Computed properties of CsScO2 (P63/mmc)

CsScO2 was modelled from CsLuS2 (P63/mmc) by replacing S by O, then replacing Lu by Sc.

Method
We optimised the atoms and lattice with plane-wave PBEsol in our DFT code, keeping the symmetry. We then ran r2SCAN+SOC (VASP) on the result. For comparison we relaxed it with the hybrid HSE06 (our DFT code) and the machine-learned potential MACE-MPA-0.

Computing times, on virtual CPUs of a shared AMD EPYC server
Method | k-points | One run
PBEsol (our DFT code) | 9×9×2 | 13 s on 1 CPU
r2SCAN (VASP) | 9×9×2 | not given
r2SCAN+SOC (VASP) | 9×9×2 | not given
TASK (VASP) | 9×9×2 | not given
RS-DDH (VASP) | 5×5×1 | not given
HSE06 (our DFT code) | 7×7×2 | 32 s on 2 CPUs
MACE-MPA-0 | n/a | under 1 s on 1 CPU
One run is the wall time to compute the 8-atom cell from scratch, at fixed geometry with those k-points, plus any analysis of its bands, orbitals and charges, which differs between methods. One run of RS-DDH (VASP) leaves out the run for its permittivity. Semilocal runs correct the energies, forces and stresses of HSE06 (our DFT code) for a coarse k-mesh, and a single run's time leaves them out.

The HSE06 k-mesh is coarse, which can put its gap about 0.05 eV off.

Structure
Hexagonal, P63/mmc (No. 194), with a = 3.306 Å, c = 13.246 Å
O 4f (2/3, 1/3, 0.0788)
Cs 2c (1/3, 2/3, 1/4)
Sc 2a (0, 0, 0)

Sc has 6 O at 2.18 Å.

Stability
At 0 K, PBEsol finds no imaginary vibration at the zone centre.

Properties
Band gap (eV): PBEsol gives 2.38, HSE06 gives 3.80, r2SCAN+SOC gives 2.89
Formation energy (eV/atom): PBEsol gives −2.662, HSE06 gives −2.644, MACE-MPA-0 gives −2.664
Volume per atom (Å³): PBEsol gives 15.67, HSE06 gives 16.02, MACE-MPA-0 gives 16.57
Bulk modulus (GPa): PBEsol gives 103, HSE06 gives 101, MACE-MPA-0 gives 92
Harmonic-mean electron mass (m_e): PBEsol gives 0.436, HSE06 gives 0.424, r2SCAN+SOC gives 0.429
Harmonic-mean hole mass (m_e): PBEsol gives 1.00, HSE06 gives 1.04, r2SCAN+SOC gives 1.04
Shear modulus (GPa): PBEsol gives 54, HSE06 gives 54, MACE-MPA-0 gives 50
Debye temperature from elasticity (K): PBEsol gives 414, HSE06 gives 413, MACE-MPA-0 gives 399
Highest TO phonon at Γ (cm⁻¹): PBEsol gives 557, HSE06 gives 584, MACE-MPA-0 gives 526

In PBEsol the gap is indirect; the valence edge is mainly O p; the conduction edge is mainly Cs d and Sc d.